Relaxed structures: NbSi2

One point defect at a time was put into NbSi2: Si vacancy; Nb vacancy; Si-on-Nb antisite. The perfect cell has 27 atoms. Its lattice was held, and the atoms relaxed.

A neutral Si vacancy in NbSi2 (I4/mmm), 27-atom cell, relaxed in PBEsol (GPAW):
{"group": "I4mm", "cell": {"a": 9.77, "c": 8.202}, "sites": [["Nb", "2a", 0, 0, 0.0067], ["Nb", "8c", 0.1606, 0.1606, 0.4968], ["Nb", "8d", 0, 0.3332, 0.9993], ["Si", "2a", 0, 0, 0.6807], ["Si", "8c", 0.1662, 0.1662, 0.8344], ["Si", "8c", 0.1748, 0.1748, 0.1643], ["Si", "8d", 0, 0.3305, 0.3302], ["Si", "8d", 0, 0.3342, 0.6703]]}

A neutral Nb vacancy in NbSi2 (I4/mmm), 27-atom cell, relaxed in PBEsol (GPAW):
{"group": "I4/mmm", "cell": {"a": 9.77, "c": 8.202}, "sites": [["Nb", "8h", 0.1673, 0.1673, 0.5], ["Nb", "8i", 0, 0.3305, 0], ["Si", "4e", 0, 0, 0.3421], ["Si", "16m", 0.1668, 0.1668, 0.1731], ["Si", "16n", 0, 0.3349, 0.3332]]}

A neutral Si-on-Nb antisite in NbSi2 (I4/mmm), 27-atom cell, relaxed in PBEsol (GPAW):
{"group": "I4/mmm", "cell": {"a": 9.77, "c": 8.202}, "sites": [["Nb", "8h", 0.1663, 0.1663, 0.5], ["Nb", "8i", 0, 0.3311, 0], ["Si", "2a", 0, 0, 0], ["Si", "4e", 0, 0, 0.343], ["Si", "16m", 0.171, 0.171, 0.1718], ["Si", "16n", 0, 0.3349, 0.331]]}
